Relaxed structures: CaO

In CaO, one O atom in 27 was replaced by H or Ge. All runs used one cell of 54 atoms, in which the atoms and the lattice relaxed.

H substituting for O in CaO (Fm-3m), 1 in 27, relaxed in r2SCAN:
{"group": "Fm-3m", "cell": {"a": 14.395}, "sites": [["Ca", "4a", 0, 0, 0], ["Ca", "24e", 0, 0, 0.3265], ["Ca", "32f", 0.1668, 0.1668, 0.3332], ["Ca", "48h", 0, 0.1668, 0.1668], ["H", "4b", 0, 0, 0.5], ["O", "24e", 0, 0, 0.1667], ["O", "32f", 0.1664, 0.1664, 0.1664], ["O", "48i", 0, 0.1654, 0.3346]]}

H substituting for O in CaO (Fm-3m), 1 in 27, relaxed in PBEsol:
{"group": "Fm-3m", "cell": {"a": 14.311}, "sites": [["Ca", "4a", 0, 0, 0], ["Ca", "24e", 0, 0, 0.3266], ["Ca", "32f", 0.1667, 0.1667, 0.3333], ["Ca", "48h", 0, 0.1668, 0.1668], ["H", "4b", 0, 0, 0.5], ["O", "24e", 0, 0, 0.1667], ["O", "32f", 0.1664, 0.1664, 0.1664], ["O", "48i", 0, 0.1654, 0.3346]]}

H substituting for O in CaO (Fm-3m), 1 in 27, relaxed in r2SCAN+D3(BJ)-ATM:
{"group": "Fm-3m", "cell": {"a": 14.346}, "sites": [["Ca", "4a", 0, 0, 0], ["Ca", "24e", 0, 0, 0.3267], ["Ca", "32f", 0.1668, 0.1668, 0.3332], ["Ca", "48h", 0, 0.1668, 0.1668], ["H", "4b", 0, 0, 0.5], ["O", "24e", 0, 0, 0.1666], ["O", "32f", 0.1664, 0.1664, 0.1664], ["O", "48i", 0, 0.1654, 0.3346]]}

Ge substituting for O in CaO (Fm-3m), 1 in 27, spin-polarized, relaxed in r2SCAN:
{"group": "Fm-3m", "cell": {"a": 14.551}, "sites": [["Ca", "4a", 0, 0, 0], ["Ca", "24e", 0, 0, 0.3177], ["Ca", "32f", 0.1663, 0.1663, 0.3337], ["Ca", "48h", 0, 0.1672, 0.1672], ["Ge", "4b", 0, 0, 0.5], ["O", "24e", 0, 0, 0.1633], ["O", "32f", 0.1663, 0.1663, 0.1663], ["O", "48i", 0, 0.1695, 0.3305]]}

Ge substituting for O in CaO (Fm-3m), 1 in 27, spin-polarized, relaxed in PBEsol:
{"group": "Fm-3m", "cell": {"a": 14.463}, "sites": [["Ca", "4a", 0, 0, 0], ["Ca", "24e", 0, 0, 0.3177], ["Ca", "32f", 0.1663, 0.1663, 0.3337], ["Ca", "48h", 0, 0.1672, 0.1672], ["Ge", "4b", 0, 0, 0.5], ["O", "24e", 0, 0, 0.1633], ["O", "32f", 0.1663, 0.1663, 0.1663], ["O", "48i", 0, 0.1694, 0.3306]]}

Ge substituting for O in CaO (Fm-3m), 1 in 27, spin-polarized, relaxed in r2SCAN+D3(BJ)-ATM:
{"group": "Fm-3m", "cell": {"a": 14.501}, "sites": [["Ca", "4a", 0, 0, 0], ["Ca", "24e", 0, 0, 0.3177], ["Ca", "32f", 0.1663, 0.1663, 0.3337], ["Ca", "48h", 0, 0.1672, 0.1672], ["Ge", "4b", 0, 0, 0.5], ["O", "24e", 0, 0, 0.1632], ["O", "32f", 0.1663, 0.1663, 0.1663], ["O", "48i", 0, 0.1694, 0.3306]]}
